Relaxed structures: Mo4Co3

In Mo4Co3, a fraction x of the Mo atoms was replaced by Nb. Every composition used one cell of 7 atoms with 4 of these sites, and the atoms and the lattice relaxed.

Mo4Co3 (P6/mmm), relaxed in PBEsol (our DFT code):
{"group": "P6/mmm", "cell": {"a": 4.706, "c": 4.716}, "sites": [["Co", "3g", 0, 0.5, 0.5], ["Mo", "2c", "1/3", "2/3", 0], ["Mo", "2e", 0, 0, 0.2444]]}

Mo4Co3 (P6/mmm), relaxed in SOGGA (VASP):
{"group": "P6/mmm", "cell": {"a": 4.691, "c": 4.71}, "sites": [["Co", "3g", 0, 0.5, 0.5], ["Mo", "2c", "1/3", "2/3", 0], ["Mo", "2e", 0, 0, 0.2448]]}

Mo4Co3 (P6/mmm), relaxed in HSE06 (our DFT code):
{"group": "P6/mmm", "cell": {"a": 4.712, "c": 4.699}, "sites": [["Co", "3g", 0, 0.5, 0.5], ["Mo", "2c", "1/3", "2/3", 0], ["Mo", "2e", 0, 0, 0.244]]}

Mo4Co3 (P6/mmm), relaxed in HISS (our DFT code):
{"group": "P6/mmm", "cell": {"a": 4.699, "c": 4.681}, "sites": [["Co", "3g", 0, 0.5, 0.5], ["Mo", "2c", "1/3", "2/3", 0], ["Mo", "2e", 0, 0, 0.2448]]}

NbMo3Co3 (P-6m2), relaxed in PBEsol (our DFT code):
{"group": "P-6m2", "cell": {"a": 4.75, "c": 4.735}, "sites": [["Co", "3k", 0.1684, 0.3367, 0.5], ["Mo", "1c", "1/3", "2/3", 0], ["Mo", "2i", "2/3", "1/3", 0.2452], ["Nb", "1a", 0, 0, 0]]}

NbMo3Co3 (P-6m2), relaxed in SOGGA (VASP):
{"group": "P-6m2", "cell": {"a": 4.734, "c": 4.729}, "sites": [["Co", "3k", 0.1683, 0.3366, 0.5], ["Mo", "1c", "1/3", "2/3", 0], ["Mo", "2i", "2/3", "1/3", 0.2455], ["Nb", "1a", 0, 0, 0]]}

NbMo3Co3 (P-6m2), relaxed in HSE06 (our DFT code):
{"group": "P-6m2", "cell": {"a": 4.759, "c": 4.72}, "sites": [["Co", "3k", 0.1691, 0.3382, 0.5], ["Mo", "1c", "1/3", "2/3", 0], ["Mo", "2i", "2/3", "1/3", 0.2465], ["Nb", "1a", 0, 0, 0]]}

NbMo3Co3 (P-6m2), relaxed in LDA (SIESTA):
{"group": "P-6m2", "cell": {"a": 4.717, "c": 4.715}, "sites": [["Co", "3k", 0.1684, 0.3367, 0.5], ["Mo", "1c", "1/3", "2/3", 0], ["Mo", "2i", "2/3", "1/3", 0.2457], ["Nb", "1a", 0, 0, 0]]}

Nb2Mo2Co3 (P3m1), relaxed in PBEsol (our DFT code):
{"group": "P3m1", "cell": {"a": 4.786, "c": 4.772}, "sites": [["Co", "3d", 0.0032, 0.5016, 0.4969], ["Mo", "1a", 0, 0, 0.2479], ["Mo", "1b", "1/3", "2/3", 0.0042], ["Nb", "1a", 0, 0, 0.7523], ["Nb", "1c", "2/3", "1/3", 0.0049]]}

Nb2Mo2Co3 (P3m1), relaxed in SOGGA (VASP):
{"group": "P3m1", "cell": {"a": 4.769, "c": 4.762}, "sites": [["Co", "3d", 0.0031, 0.5016, 0.4971], ["Mo", "1a", 0, 0, 0.2474], ["Mo", "1b", "1/3", "2/3", 0.0049], ["Nb", "1a", 0, 0, 0.7515], ["Nb", "1c", "2/3", "1/3", 0.0049]]}

Nb2Mo2Co3 (P3m1), relaxed in HSE06 (our DFT code):
{"group": "P3m1", "cell": {"a": 4.797, "c": 4.772}, "sites": [["Co", "3d", 0.0043, 0.5021, 0.4966], ["Mo", "1a", 0, 0, 0.248], ["Mo", "1b", "1/3", "2/3", 0.0073], ["Nb", "1a", 0, 0, 0.7487], ["Nb", "1c", "2/3", "1/3", 0.0063]]}

Nb2Mo2Co3 (P3m1), relaxed in HISS (our DFT code):
{"group": "P3m1", "cell": {"a": 4.791, "c": 4.75}, "sites": [["Co", "3d", 0.0042, 0.5021, 0.4963], ["Mo", "1a", 0, 0, 0.2497], ["Mo", "1b", "1/3", "2/3", 0.0054], ["Nb", "1a", 0, 0, 0.748], ["Nb", "1c", "2/3", "1/3", 0.0081]]}

Nb2Mo2Co3 (P3m1), relaxed in LDA (SIESTA):
{"group": "P3m1", "cell": {"a": 4.751, "c": 4.751}, "sites": [["Co", "3d", 0.0031, 0.5015, 0.4969], ["Mo", "1a", 0, 0, 0.248], ["Mo", "1b", "1/3", "2/3", 0.0045], ["Nb", "1a", 0, 0, 0.7521], ["Nb", "1c", "2/3", "1/3", 0.0048]]}

Nb3MoCo3 (P6mm), relaxed in PBEsol (our DFT code):
{"group": "P6mm", "cell": {"a": 4.827, "c": 4.795}, "sites": [["Co", "3c", 0, 0.5, 0.502], ["Mo", "1a", 0, 0, 0.7534], ["Nb", "1a", 0, 0, 0.2505], ["Nb", "2b", "1/3", "2/3", 0.995]]}

Nb3MoCo3 (P6mm), relaxed in SOGGA (VASP):
{"group": "P6mm", "cell": {"a": 4.809, "c": 4.785}, "sites": [["Co", "3c", 0, 0.5, 0.502], ["Mo", "1a", 0, 0, 0.7533], ["Nb", "1a", 0, 0, 0.2508], ["Nb", "2b", "1/3", "2/3", 0.995]]}

Nb3MoCo3 (P6mm), relaxed in HSE06 (our DFT code):
{"group": "P6mm", "cell": {"a": 4.853, "c": 4.779}, "sites": [["Co", "3c", 0, 0.5, 0.5025], ["Mo", "1a", 0, 0, 0.753], ["Nb", "1a", 0, 0, 0.253], ["Nb", "2b", "1/3", "2/3", 0.9933]]}

Nb3MoCo3 (P6mm), relaxed in LDA (SIESTA):
{"group": "P6mm", "cell": {"a": 4.789, "c": 4.776}, "sites": [["Co", "3c", 0, 0.5, 0.5022], ["Mo", "1a", 0, 0, 0.7531], ["Nb", "1a", 0, 0, 0.2506], ["Nb", "2b", "1/3", "2/3", 0.9949]]}

Nb4Co3 (P6/mmm), relaxed in PBEsol (our DFT code):
{"group": "P6/mmm", "cell": {"a": 4.854, "c": 4.849}, "sites": [["Co", "3g", 0, 0.5, 0.5], ["Nb", "2c", "1/3", "2/3", 0], ["Nb", "2e", 0, 0, 0.252]]}

Nb4Co3 (P6/mmm), relaxed in SOGGA (VASP):
{"group": "P6/mmm", "cell": {"a": 4.836, "c": 4.835}, "sites": [["Co", "3g", 0, 0.5, 0.5], ["Nb", "2c", "1/3", "2/3", 0], ["Nb", "2e", 0, 0, 0.252]]}

Nb4Co3 (P6/mmm), relaxed in HSE06 (our DFT code):
{"group": "P6/mmm", "cell": {"a": 4.887, "c": 4.81}, "sites": [["Co", "3g", 0, 0.5, 0.5], ["Nb", "2c", "1/3", "2/3", 0], ["Nb", "2e", 0, 0, 0.2533]]}

Nb4Co3 (P6/mmm), relaxed in HISS (our DFT code):
{"group": "P6/mmm", "cell": {"a": 4.892, "c": 4.778}, "sites": [["Co", "3g", 0, 0.5, 0.5], ["Nb", "2c", "1/3", "2/3", 0], ["Nb", "2e", 0, 0, 0.2543]]}
